Relaxed structures: PdAu3

One point defect at a time was put into PdAu3: Pd vacancy; Au vacancy (site 1 of 2); O interstitial. The perfect cell has 32 atoms. Its lattice was held, and the atoms relaxed.

PdAu3 (I4/mmm), relaxed in PBEsol (Quantum ESPRESSO):
{"group": "I4/mmm", "cell": {"a": 4.061, "c": 7.912}, "sites": [["Au", "2b", 0, 0, 0.5], ["Au", "4d", 0, 0.5, 0.25], ["Pd", "2a", 0, 0, 0]]}

A neutral Pd vacancy in PdAu3 (I4/mmm), 32-atom cell, relaxed in PBEsol (Quantum ESPRESSO):
{"group": "I4/mmm", "cell": {"a": 8.122, "c": 15.824}, "sites": [["Au", "4d", 0, 0.5, 0.25], ["Au", "4e", 0, 0, 0.2498], ["Au", "8h", 0.2475, 0.2475, 0], ["Au", "16n", 0, 0.2468, 0.1235], ["Au", "16n", 0, 0.2508, 0.3753], ["Pd", "2b", 0, 0, 0.5], ["Pd", "4c", 0, 0.5, 0], ["Pd", "8f", 0.25, 0.25, 0.25]]}

A neutral Au vacancy (site 1 of 2) in PdAu3 (I4/mmm), 32-atom cell, relaxed in PBEsol (Quantum ESPRESSO):
{"group": "I-4m2", "cell": {"a": 8.122, "c": 15.824}, "sites": [["Au", "2a", 0, 0, 0], ["Au", "2b", 0, 0, 0.5], ["Au", "2c", 0, 0.5, 0.25], ["Au", "4e", 0, 0, 0.2498], ["Au", "4f", 0, 0.5, 0], ["Au", "8g", 0.2492, 0.2492, 0.5], ["Au", "8h", 0.2453, 0.2547, 0.75], ["Au", "8i", 0, 0.2503, 0.1257], ["Au", "8i", 0, 0.2563, 0.6274], ["Pd", "8i", 0, 0.2484, 0.374], ["Pd", "8i", 0, 0.2514, 0.8743]]}

A neutral O interstitial in PdAu3 (I4/mmm), 32-atom cell, relaxed in PBEsol (Quantum ESPRESSO):
{"group": "Immm", "cell": {"a": 8.122, "b": 8.122, "c": 15.824}, "sites": [["Au", "4e", 0.2233, 0.5, 0.5], ["Au", "4f", 0.2478, 0, 0.5], ["Au", "4i", 0, 0, 0.1404], ["Au", "4i", 0, 0, 0.3743], ["Au", "4j", 0, 0.5, 0.1253], ["Au", "4j", 0, 0.5, 0.3708], ["Au", "8l", 0, 0.253, 0.2524], ["Au", "16o", 0.248, 0.2469, 0.1243], ["O", "2a", 0, 0, 0], ["Pd", "4g", 0, 0.2632, 0], ["Pd", "4h", 0, 0.2423, 0.5], ["Pd", "8m", 0.2469, 0.5, 0.2455]]}
